Relaxed structures: Np2Rh2Sn

A uniaxial stress strained Np2Rh2Sn along [001]. Positive strain is tensile. Indices refer to the conventional cell of the ordered crystal (P4/mbm). The atoms and the rest of the lattice relaxed, so that the only stress is the imposed one.

Np2Rh2Sn (P4/mbm), spin-polarized, relaxed in PBEsol (VASP):
{"group": "P4/mbm", "cell": {"a": 7.443, "c": 3.569}, "sites": [["Np", "4h", 0.1648, 0.6648, 0.5], ["Rh", "4g", 0.1382, 0.3618, 0], ["Sn", "2a", 0, 0, 0]]}

Np2Rh2Sn (P4/mbm), spin-polarized, relaxed in r2SCAN (our DFT code):
{"group": "P4/mbm", "cell": {"a": 7.563, "c": 3.7}, "sites": [["Np", "4h", 0.1728, 0.6728, 0.5], ["Rh", "4g", 0.1333, 0.3667, 0], ["Sn", "2a", 0, 0, 0]]}

Np2Rh2Sn (P4/mbm), +1% uniaxial strain along [001], spin-polarized, relaxed in PBEsol (VASP):
{"group": "P4/mbm", "cell": {"a": 7.413, "c": 3.604}, "sites": [["Np", "4h", 0.1647, 0.6647, 0.5], ["Rh", "4g", 0.1385, 0.3615, 0], ["Sn", "2a", 0, 0, 0]]}

Np2Rh2Sn (P4/mbm), +1% uniaxial strain along [001], spin-polarized, relaxed in r2SCAN (our DFT code):
{"group": "P4/mbm", "cell": {"a": 7.537, "c": 3.737}, "sites": [["Np", "4h", 0.1731, 0.6731, 0.5], ["Rh", "4g", 0.1334, 0.3666, 0], ["Sn", "2a", 0, 0, 0]]}

Np2Rh2Sn (P4/mbm), +2% uniaxial strain along [001], spin-polarized, relaxed in PBEsol (VASP):
{"group": "P4/mbm", "cell": {"a": 7.382, "c": 3.64}, "sites": [["Np", "4h", 0.1646, 0.6646, 0.5], ["Rh", "4g", 0.1388, 0.3612, 0], ["Sn", "2a", 0, 0, 0]]}

Np2Rh2Sn (P4/mbm), +2% uniaxial strain along [001], spin-polarized, relaxed in r2SCAN (our DFT code):
{"group": "P4/mbm", "cell": {"a": 7.512, "c": 3.774}, "sites": [["Np", "4h", 0.1733, 0.6733, 0.5], ["Rh", "4g", 0.1336, 0.3664, 0], ["Sn", "2a", 0, 0, 0]]}

Np2Rh2Sn (P4/mbm), +3% uniaxial strain along [001], spin-polarized, relaxed in PBEsol (VASP):
{"group": "P4/mbm", "cell": {"a": 7.352, "c": 3.675}, "sites": [["Np", "4h", 0.1641, 0.6641, 0.5], ["Rh", "4g", 0.1393, 0.3607, 0], ["Sn", "2a", 0, 0, 0]]}

Np2Rh2Sn (P4/mbm), +3% uniaxial strain along [001], spin-polarized, relaxed in r2SCAN (our DFT code):
{"group": "P4/mbm", "cell": {"a": 7.486, "c": 3.811}, "sites": [["Np", "4h", 0.1735, 0.6735, 0.5], ["Rh", "4g", 0.1338, 0.3662, 0], ["Sn", "2a", 0, 0, 0]]}

Np2Rh2Sn (P4/mbm), +3% uniaxial strain along [001], other dimensions held, spin-polarized, relaxed in PBEsol (VASP):
{"group": "P4/mbm", "cell": {"a": 7.443, "c": 3.675}, "sites": [["Np", "4h", 0.1649, 0.6649, 0.5], ["Rh", "4g", 0.1387, 0.3613, 0], ["Sn", "2a", 0, 0, 0]]}

Np2Rh2Sn (P4/mbm), +3% uniaxial strain along [001], other dimensions held, spin-polarized, relaxed in r2SCAN (our DFT code):
{"group": "P4/mbm", "cell": {"a": 7.562, "c": 3.811}, "sites": [["Np", "4h", 0.1735, 0.6735, 0.5], ["Rh", "4g", 0.1336, 0.3664, 0], ["Sn", "2a", 0, 0, 0]]}
